Relaxed structures: MgLaAg2

Films of MgLaAg2 with (10-10) faces were cut to different thicknesses. Each has the bulk's composition, and bare surfaces. Indices refer to the conventional cell of the ordered crystal (P63/mmc). The in-plane lattice was held at the bulk's, and all atoms relaxed.

The (10-10) surface of MgLaAg2 (P63/mmc), 4.2 Å film, relaxed in r2SCAN (VASP):
8
Lattice="4.8549 0 0 0 9.4239 0 0 0 15.775" pbc="T T F"
La 0 2.356 6.58
Ag 0 5.631 6.585
Ag 0 8.505 6.585
Mg 2.427 0 7.888
Mg 2.427 4.712 7.888
Ag 0 0.919 9.19
Ag 0 3.793 9.19
La 0 7.068 9.195

The (10-10) surface of MgLaAg2 (P63/mmc), 4.2 Å film, relaxed in PBEsol (VASP):
8
Lattice="4.8065 0 0 0 9.2637 0 0 0 15.775" pbc="T T F"
La 0 2.316 6.564
Ag 0 5.538 6.628
Ag 0 8.358 6.628
Mg 2.403 0 7.888
Mg 2.403 4.632 7.888
Ag 0 0.906 9.147
Ag 0 3.726 9.147
La 0 6.948 9.211

The (10-10) surface of MgLaAg2 (P63/mmc), 12.5 Å film, relaxed in r2SCAN (VASP):
24
Lattice="4.8549 0 0 0 9.4239 0 0 0 24.1" pbc="T T F"
La 0 2.356 6.575
Ag 0 5.627 6.643
Ag 0 8.509 6.643
Mg 2.427 0.002 7.766
Mg 2.427 4.71 7.766
Ag 0 0.789 9.255
Ag 0 3.923 9.255
La 0 7.068 9.368
La 2.427 2.356 10.601
Ag 2.427 5.461 10.67
Ag 2.427 8.675 10.67
Mg 0 0 12.05
Mg 0 4.712 12.05
Ag 2.427 0.749 13.43
Ag 2.427 3.963 13.43
La 2.427 7.068 13.499
La 0 2.356 14.732
Ag 0 5.501 14.845
Ag 0 8.635 14.845
Mg 2.427 4.714 16.334
Mg 2.427 9.422 16.334
Ag 0 0.915 17.457
Ag 0 3.797 17.457
La 0 7.068 17.525

The (10-10) surface of MgLaAg2 (P63/mmc), 12.5 Å film, relaxed in PBEsol (VASP):
24
Lattice="4.8065 0 0 0 9.2637 0 0 0 24.1" pbc="T T F"
La 0 2.316 6.625
Ag 0 5.531 6.692
Ag 0 8.365 6.692
Mg 2.403 4.65 7.821
Mg 2.403 9.245 7.821
Ag 0 0.787 9.275
Ag 0 3.845 9.275
La 0 6.948 9.382
La 2.403 2.316 10.616
Ag 2.403 5.383 10.691
Ag 2.403 8.512 10.691
Mg 0 0 12.05
Mg 0 4.632 12.05
Ag 2.403 0.751 13.409
Ag 2.403 3.881 13.409
La 2.403 6.948 13.484
La 0 2.316 14.718
Ag 0 5.419 14.825
Ag 0 8.477 14.825
Mg 2.403 0.018 16.279
Mg 2.403 4.613 16.279
Ag 0 0.899 17.408
Ag 0 3.733 17.408
La 0 6.948 17.475
